Computed properties of Sr2CdInBi4 (I-4m2)

The starting structure is that of SrCdBi2 (I4/mmm), with half of the Cd replaced by In in one ordered arrangement.

The geometry is from PBE (Quantum ESPRESSO, 100 Ry cutoff) under symmetry constraints. Values from the machine-learned potential PET-OMAD-S and LDA (VASP) follow a separate relaxation.

Computing times, on virtual CPUs of a shared server
Method | k-points | One run
PBE (Quantum ESPRESSO) | 7×7×7 | 3 min on 16 CPUs
LDA (VASP) | 7×7×7 | not given
LAK (VASP) | 7×7×7 | not given
PET-OMAD-S | n/a | under 1 s on 1 CPU
One run is the wall time to compute the 8-atom cell from scratch, at fixed geometry with those k-points, plus any analysis of its bands, orbitals and charges, which differs between methods.

The density of states is a broadened average over interpolated bands, and can be 20% or more from the value at the Fermi level itself.

The crystal is tetragonal (I-4m2). Its primitive cell in fractional coordinates:
a, b, c = 4.881, 4.881, 11.322 Å; α, β, γ = 102.45°, 77.55°, 90°
Sr 0.1178 0.8822 0.7645
Sr 0.8822 0.1178 0.2355
Cd 0.25 0.25 0.5
In 0.75 0.75 0.5
Bi 0.6557 0.3443 0.6887
Bi 0.9989 0.5011 0.0022
Bi 0.3443 0.6557 0.3113
Bi 0.5011 0.9989 0.9978

Property | Method and value
Formation energy (eV/atom) | PBE gives −0.446, PET-OMAD-S gives −0.479, LDA gives −0.493
Volume per atom (Å³) | PBE gives 32.11, PET-OMAD-S gives 29.79, LDA gives 29.11
Bulk modulus (GPa) | PET-OMAD-S gives 35
Density of states at E_F (states/eV per atom) | PBE gives 0.29, LDA gives 0.30

It has no band gap in PBE.

At 0 K, PET-OMAD-S finds no imaginary vibration in a supercell of 32 atoms.